Relaxed structures: SnSe2

Sheets with different numbers of (0001) layers were taken from layered SnSe2, stacked as in the bulk. Each sheet stands free in vacuum, and its atoms and in-plane lattice relaxed.

A sheet of SnSe2 (R-3m), 1 layer, relaxed in HSE06+D3 (VASP):
3
Lattice="3.81 0 0 -1.905 3.2995 0 0 0 16.2194" pbc="T T F"
Se 0 2.2 6.544
Sn 0 0 8.11
Se 1.905 1.1 9.675

A sheet of SnSe2 (R-3m), 1 layer, relaxed in rVV10 (our DFT code):
3
Lattice="3.8973 0 0 -1.9487 3.3752 0 0 0 16.2194" pbc="T T F"
Se 0 2.25 6.492
Sn 0 0 8.11
Se 1.949 1.125 9.727

A sheet of SnSe2 (R-3m), 1 layer, relaxed in r2SCAN+D3(BJ) (our DFT code):
3
Lattice="3.8193 0 0 -1.9096 3.3076 0 0 0 16.2194" pbc="T T F"
Se 0 2.205 6.533
Sn 0 0 8.11
Se 1.91 1.103 9.686

A sheet of SnSe2 (R-3m), 2 layers, relaxed in HSE06+D3 (VASP):
6
Lattice="3.8122 0 0 -1.9061 3.3015 0 0 0 22.424" pbc="T T F"
Se 0 2.201 6.394
Sn 0 0 7.957
Se 1.906 1.1 9.519
Se 0 0 12.905
Sn 1.906 1.1 14.467
Se 0 2.201 16.03

A sheet of SnSe2 (R-3m), 2 layers, relaxed in rVV10 (our DFT code):
6
Lattice="3.9068 0 0 -1.9534 3.3834 0 0 0 22.424" pbc="T T F"
Se 0 2.256 6.453
Sn 0 0 8.066
Se 1.953 1.128 9.682
Se 0 0 12.742
Sn 1.953 1.128 14.358
Se 0 2.256 15.971

A sheet of SnSe2 (R-3m), 2 layers, relaxed in r2SCAN+D3(BJ) (our DFT code):
6
Lattice="3.8209 0 0 -1.9104 3.309 0 0 0 22.424" pbc="T T F"
Se 0 2.206 6.46
Sn 0 0 8.035
Se 1.91 1.103 9.61
Se 0 0 12.814
Sn 1.91 1.103 14.389
Se 0 2.206 15.964

A sheet of SnSe2 (R-3m), 3 layers, relaxed in HSE06+D3 (VASP):
9
Lattice="3.8139 0 0 -1.907 3.303 0 0 0 28.6287" pbc="T T F"
Se 0 2.202 6.257
Sn 0 0 7.82
Se 1.907 1.101 9.381
Se 0 0 12.755
Sn 1.907 1.101 14.314
Se 0 2.202 15.874
Se 1.907 1.101 19.248
Sn 0 2.202 20.808
Se 0 0 22.371

A sheet of SnSe2 (R-3m), 3 layers, relaxed in rVV10 (our DFT code):
9
Lattice="3.9156 0 0 -1.9578 3.391 0 0 0 28.6287" pbc="T T F"
Se 0 2.261 6.475
Sn 0 0 8.085
Se 1.958 1.13 9.699
Se 0 0 12.704
Sn 1.958 1.13 14.314
Se 0 2.261 15.925
Se 1.958 1.13 18.93
Sn 0 2.261 20.544
Se 0 0 22.154

A sheet of SnSe2 (R-3m), 3 layers, relaxed in r2SCAN+D3(BJ) (our DFT code):
9
Lattice="3.8216 0 0 -1.9108 3.3096 0 0 0 28.6287" pbc="T T F"
Se 0 2.206 6.39
Sn 0 0 7.965
Se 1.911 1.103 9.539
Se 0 0 12.742
Sn 1.911 1.103 14.314
Se 0 2.206 15.887
Se 1.911 1.103 19.09
Sn 0 2.206 20.664
Se 0 0 22.238

A sheet of SnSe2 (R-3m), 5 layers, relaxed in HSE06+D3 (VASP):
15
Lattice="3.8138 0 0 -1.9069 3.3028 0 0 0 41.0379" pbc="T T F"
Se 0 2.202 5.944
Sn 0 0 7.507
Se 1.907 1.101 9.068
Se 0 0 12.464
Sn 1.907 1.101 14.024
Se 0 2.202 15.584
Se 1.907 1.101 18.959
Sn 0 2.202 20.519
Se 0 0 22.079
Se 0 2.202 25.454
Sn 0 0 27.014
Se 1.907 1.101 28.574
Se 0 0 31.97
Sn 1.907 1.101 33.531
Se 0 2.202 35.094

A sheet of SnSe2 (R-3m), 5 layers, relaxed in rVV10 (our DFT code):
15
Lattice="3.9165 0 0 -1.9583 3.3918 0 0 0 41.0379" pbc="T T F"
Se 0 2.261 6.431
Sn 0 0 8.041
Se 1.958 1.131 9.655
Se 0 0 12.682
Sn 1.958 1.131 14.293
Se 0 2.261 15.905
Se 1.958 1.131 18.907
Sn 0 2.261 20.519
Se 0 0 22.131
Se 0 2.261 25.133
Sn 0 0 26.745
Se 1.958 1.131 28.356
Se 0 0 31.383
Sn 1.958 1.131 32.997
Se 0 2.261 34.607

A sheet of SnSe2 (R-3m), 5 layers, relaxed in r2SCAN+D3(BJ) (our DFT code):
15
Lattice="3.8231 0 0 -1.9116 3.3109 0 0 0 41.0379" pbc="T T F"
Se 0 2.207 6.316
Sn 0 0 7.889
Se 1.912 1.104 9.463
Se 0 0 12.644
Sn 1.912 1.104 14.215
Se 0 2.207 15.786
Se 1.912 1.104 18.948
Sn 0 2.207 20.519
Se 0 0 22.09
Se 0 2.207 25.251
Sn 0 0 26.823
Se 1.912 1.104 28.394
Se 0 0 31.575
Sn 1.912 1.104 33.149
Se 0 2.207 34.722
